Relaxed structures: SrCaAg2

In SrCaAg2, every Ag atom was replaced by Cu, Cd or Au. Each began in the structure of SrCaAg2, and the atoms and the lattice relaxed within its symmetry.

SrCaAg2 (Amm2), relaxed in PBEsol (our DFT code):
{"group": "Amm2", "cell": {"a": 4.639, "b": 4.208, "c": 11.495}, "sites": [["Ag", "2a", 0, 0, 0.7171], ["Ag", "2b", 0.5, 0, 0.5757], ["Ca", "2b", 0.5, 0, 0.2816], ["Sr", "2a", 0, 0, 0]]}

SrCaAg2 (Amm2), relaxed in BEEF-vdW (VASP):
{"group": "Amm2", "cell": {"a": 4.814, "b": 4.302, "c": 11.91}, "sites": [["Ag", "2a", 0, 0, 0.7213], ["Ag", "2b", 0.5, 0, 0.5707], ["Ca", "2b", 0.5, 0, 0.2812], ["Sr", "2a", 0, 0, 0.0012]]}

SrCaAg2 (Amm2), relaxed in LDA (SIESTA):
{"group": "Amm2", "cell": {"a": 4.57, "b": 4.124, "c": 11.3}, "sites": [["Ag", "2a", 0, 0, 0.7178], ["Ag", "2b", 0.5, 0, 0.5748], ["Ca", "2b", 0.5, 0, 0.283], ["Sr", "2a", 0, 0, 0.9988]]}

SrCaCu2 (Amm2), relaxed in PBEsol (our DFT code):
{"group": "Amm2", "cell": {"a": 4.253, "b": 4.226, "c": 11.087}, "sites": [["Ca", "2b", 0.5, 0, 0.2793], ["Cu", "2a", 0, 0, 0.7035], ["Cu", "2b", 0.5, 0, 0.5928], ["Sr", "2a", 0, 0, 0.9988]]}

SrCaCu2 (Amm2), relaxed in BEEF-vdW (VASP):
{"group": "Amm2", "cell": {"a": 4.417, "b": 4.257, "c": 11.505}, "sites": [["Ca", "2b", 0.5, 0, 0.2791], ["Cu", "2a", 0, 0, 0.7079], ["Cu", "2b", 0.5, 0, 0.5877], ["Sr", "2a", 0, 0, 0.9997]]}

SrCaCu2 (Amm2), relaxed in LDA (SIESTA):
{"group": "Amm2", "cell": {"a": 4.178, "b": 4.157, "c": 10.861}, "sites": [["Ca", "2b", 0.5, 0, 0.2813], ["Cu", "2a", 0, 0, 0.7036], ["Cu", "2b", 0.5, 0, 0.5928], ["Sr", "2a", 0, 0, 0.9967]]}

SrCaCd2 (Amm2), relaxed in PBEsol (our DFT code):
{"group": "Amm2", "cell": {"a": 4.867, "b": 4.241, "c": 12.13}, "sites": [["Ca", "2b", 0.5, 0, 0.2878], ["Cd", "2a", 0, 0, 0.7153], ["Cd", "2b", 0.5, 0, 0.5775], ["Sr", "2a", 0, 0, 0.9937]]}

SrCaCd2 (Amm2), relaxed in BEEF-vdW (VASP):
{"group": "Amm2", "cell": {"a": 5.045, "b": 4.345, "c": 12.52}, "sites": [["Ca", "2b", 0.5, 0, 0.2878], ["Cd", "2a", 0, 0, 0.7198], ["Cd", "2b", 0.5, 0, 0.572], ["Sr", "2a", 0, 0, 0.9949]]}

SrCaCd2 (Amm2), relaxed in LDA (SIESTA) (doubtful: it relaxed to a cell whose proportions differ from the given one's by over 8%):
{"group": "Amm2", "cell": {"a": 4.982, "b": 3.818, "c": 11.955}, "sites": [["Ca", "2b", 0.5, 0, 0.2897], ["Cd", "2a", 0, 0, 0.7156], ["Cd", "2b", 0.5, 0, 0.5772], ["Sr", "2a", 0, 0, 0.992]]}

SrCaAu2 (Amm2), relaxed in PBEsol (our DFT code):
{"group": "Amm2", "cell": {"a": 4.577, "b": 4.123, "c": 11.225}, "sites": [["Au", "2a", 0, 0, 0.7228], ["Au", "2b", 0.5, 0, 0.5682], ["Ca", "2b", 0.5, 0, 0.2814], ["Sr", "2a", 0, 0, 0.0019]]}

SrCaAu2 (Amm2), relaxed in BEEF-vdW (VASP):
{"group": "Amm2", "cell": {"a": 4.761, "b": 4.199, "c": 11.604}, "sites": [["Au", "2a", 0, 0, 0.7291], ["Au", "2b", 0.5, 0, 0.5606], ["Ca", "2b", 0.5, 0, 0.2795], ["Sr", "2a", 0, 0, 0.0052]]}

SrCaAu2 (Amm2), relaxed in LDA (SIESTA):
{"group": "Amm2", "cell": {"a": 4.536, "b": 4.053, "c": 11.118}, "sites": [["Au", "2a", 0, 0, 0.7245], ["Au", "2b", 0.5, 0, 0.5658], ["Ca", "2b", 0.5, 0, 0.2825], ["Sr", "2a", 0, 0, 0.0016]]}

SrCaCd2 (Amm2), held on the lattice of SrCaAg2, relaxed in r2SCAN (our DFT code):
{"group": "Amm2", "cell": {"a": 4.689, "b": 4.281, "c": 11.638}, "sites": [["Ca", "2b", 0.5, 0, 0.2883], ["Cd", "2a", 0, 0, 0.7168], ["Cd", "2b", 0.5, 0, 0.5749], ["Sr", "2a", 0, 0, 0.9943]]}

SrCaCd2 (Amm2), held on the lattice of SrCaAg2, relaxed in PBEsol (our DFT code):
{"group": "Amm2", "cell": {"a": 4.639, "b": 4.207, "c": 11.494}, "sites": [["Ca", "2b", 0.5, 0, 0.2891], ["Cd", "2a", 0, 0, 0.7172], ["Cd", "2b", 0.5, 0, 0.5742], ["Sr", "2a", 0, 0, 0.9939]]}

SrCaCd2 (Amm2), held on the lattice of SrCaAg2, relaxed in BEEF-vdW (VASP):
{"group": "Amm2", "cell": {"a": 4.814, "b": 4.301, "c": 11.911}, "sites": [["Ca", "2b", 0.5, 0, 0.2887], ["Cd", "2a", 0, 0, 0.7202], ["Cd", "2b", 0.5, 0, 0.5704], ["Sr", "2a", 0, 0, 0.9951]]}

SrCaCd2 (Amm2), held on the lattice of SrCaAg2, relaxed in LDA (SIESTA):
{"group": "Amm2", "cell": {"a": 4.571, "b": 4.124, "c": 11.296}, "sites": [["Ca", "2b", 0.5, 0, 0.2892], ["Cd", "2a", 0, 0, 0.7177], ["Cd", "2b", 0.5, 0, 0.5739], ["Sr", "2a", 0, 0, 0.9936]]}
